CsK2In2I5 (C2/m)

This crystal was modelled from Tl3In2I5 (C2/m) by replacing Tl by Cs, then replacing 66.7% of the Cs by K in an ordered pattern.

Method
The geometry is from PBEsol (our DFT code, 420 eV cutoff) under symmetry constraints. Single-point runs followed with G0W0@PBEsol (VASP). Values from the machine-learned potential PET-MAD-S 1.6 follow a separate relaxation.

Computing times, on virtual CPUs of a shared AMD EPYC server
Method | k-points | One run
PBEsol (our DFT code) | 5×5×5 | 91 s on 1 CPU
r2SCAN (our DFT code) | 5×5×5 | 53 s on 2 CPUs
HSE06 (our DFT code) | 3×3×3 | 74 s on 2 CPUs
DD-r2SCANH (VASP) | 3×3×3 | not given
G0W0@PBEsol (VASP) | 2×2×2 | not given
evGW0@r2SCAN (VASP) | 2×2×2 | not given
PET-MAD-S 1.6 | n/a | under 1 s on 1 CPU
One run is the wall time to compute the 10-atom cell from scratch, at fixed geometry with those k-points, plus any analysis of its bands, orbitals and charges, which differs between methods. One run of DD-r2SCANH (VASP) leaves out the run for its permittivity.

The G0W0@PBEsol gap is rough, as its basis and k-mesh aren't fully converged. Spin-orbit coupling is left out of the properties listed below, though the crystal holds I. The formation energy's elemental references include the I2 molecule.

Properties
Band gap (eV): PBEsol gives 2.15, G0W0@PBEsol gives 3.30
Formation energy (eV/atom): PBEsol gives −1.196, PET-MAD-S 1.6 gives −1.346
Volume per atom (Å³): PBEsol gives 43.97, PET-MAD-S 1.6 gives 46.31
Bulk modulus (GPa): PBEsol gives 14, PET-MAD-S 1.6 gives 11

In PBEsol the gap is indirect; the valence edge is mainly I p and In s; the conduction edge is mainly In p. The self-consistent evGW0@r2SCAN in the program VASP gives a band gap of 3.74 eV.

Stability
At 0 K, PBEsol finds no imaginary vibration at the zone centre. Its PBEsol energy of mixing from Cs3In2I5 and K3In2I5 in the C2/m structure is +4 meV/atom.

Structure
The crystal is monoclinic (C2/m). Its primitive cell in extended XYZ format, in Å:
10
Lattice="-5.0001 0 0 2.5001 4.0581 -7.2056 2.5001 -8.1253 -7.2439" pbc="T T T"
In 0 -0.069 -8.576
In 0 -3.998 -5.874
I 2.5 -2.034 -7.225
I 0 -1.799 -11.489
I 0 -2.268 -2.96
I 0 -5.888 -8.84
I 0 1.821 -5.61
Cs 0 0 0
K -2.5 -0.152 -4.272
K 2.5 -3.915 -10.177